Rb2K2Mn3O5 (P-1)

The starting structure is that of Cs2K2Cd3O5 (P-1), with Cd replaced by Mn, and Cs replaced by Rb.

Method
VASP relaxed the atoms and the lattice in PBE+U, with PBE PAW potentials (O, K_sv, Mn_pv, Rb_sv), a 520 eV cutoff, Gaussian smearing of 0.05 eV, U = 3.9 eV on Mn d and 4×3×3 k-points along the computed cell's own vectors. r2SCAN was run once at that geometry, with no U, from the same starting spins. The spins are collinear and spin–orbit coupling is left out, so no moment has an orbital part. An atom's moment is the part within a sphere round it, so the atoms' moments needn't add up to the cell's. In a test, such moments on V to Ni lay typically 0.2 to 0.4 μB from measured ordered moments. In a test, a search of spin orders like the one below ended with antiparallel spins for three in four known antiferromagnets, and with parallel ones for seven in eight ferromagnets.

Computing times, on virtual CPUs of a shared Intel Xeon server
Method | k-points | Work | Runs | Total CPU time
PBE+U (VASP) | 4×3×3 | 1 cell of 24 atoms, relaxed | 7 | 5.4 h
r2SCAN (VASP) | 4×3×3 | 1 cell of 24 atoms, fixed geometry | 1 | 86 min
A total includes any relaxation, mostly from another method's geometry, and further runs for band edges, spin states, other properties or references, whose cells and meshes can differ.

The PBE+U formation energy is against the pure elements, each relaxed by the same method but with no U on Mn. It includes the fitted corrections of Wang et al. (2021) that the Materials Project uses: −0.687 eV for each O and −1.668 eV for each Mn. In a test on known compounds, such values lay typically 0.05 eV per atom from measured enthalpies, and over 0.18 in one case of ten. It doesn't show whether the crystal is stable against other compounds.

Structure
The crystal is triclinic (P-1). Its 24-atom cell in JSON:
{"lattice_angstrom": [[6.4056, 0.0497, -0.013], [2.9139, 8.586, -0.2112], [2.55, 2.9668, 8.0916]], "species": ["O", "O", "O", "O", "O", "O", "O", "O", "O", "O", "K", "K", "K", "K", "Mn", "Mn", "Mn", "Mn", "Mn", "Mn", "Rb", "Rb", "Rb", "Rb"], "fractional": [[0.7965, 0.736, 0.9857], [0.4292, 0.3504, 0.2684], [0.2035, 0.264, 0.0143], [0.3438, 0.9963, 0.3951], [0.6562, 0.0037, 0.6049], [0.1078, 0.2416, 0.6572], [0.5708, 0.6496, 0.7316], [0.8922, 0.7584, 0.3428], [0.7718, 0.1211, 0.0351], [0.2282, 0.8789, 0.9649], [0.0566, 0.9327, 0.6936], [0.2426, 0.5654, 0.9781], [0.7574, 0.4346, 0.0219], [0.9434, 0.0673, 0.3064], [0.6136, 0.8285, 0.5068], [0.1151, 0.1332, 0.9063], [0.4416, 0.1677, 0.1669], [0.8849, 0.8668, 0.0937], [0.3864, 0.1715, 0.4932], [0.5584, 0.8323, 0.8331], [0.0529, 0.5578, 0.6468], [0.6074, 0.2721, 0.749], [0.3926, 0.7279, 0.251], [0.9471, 0.4422, 0.3532]]}

Spin moments in μB, in the same order of atoms:
PBE+U: −0.05 0.00 0.05 0.01 −0.01 0.00 0.00 0.00 0.02 −0.02 0.00 0.00 0.00 0.00 4.49 4.51 4.52 −4.51 −4.49 −4.52 0.00 0.00 0.00 0.00
r2SCAN: −0.10 0.00 0.10 0.03 −0.03 0.00 0.00 0.00 0.04 −0.04 0.00 0.00 0.00 0.00 4.33 4.37 4.39 −4.37 −4.33 −4.39 0.00 0.00 0.00 0.00

Results
Property | Method and value
Net spin moment of the 24-atom cell | PBE+U gives 0.00 μB, r2SCAN gives 0.00 μB
Formation energy | PBE+U gives −1.683 eV/atom
Volume | PBE+U gives 18.67 Å³ per atom

In PBE+U the state given has antiparallel spins that cancel, and a gap at the computed k-points. Its spins started with sizes of 5 μB on Mn. The crystal was first relaxed from a start with parallel spins, and two other patterns of signs were then tried at that geometry. The lower lay 65 meV per atom of Mn below the first state, so it was relaxed in its turn and is the one given. The first had parallel spins, with a net moment of 30.00 μB for this cell. An order that wasn't tried may lie lower. The relaxation kept the symmetry of the atoms and their starting spins. Any distortions of under 0.02 Å were then averaged out.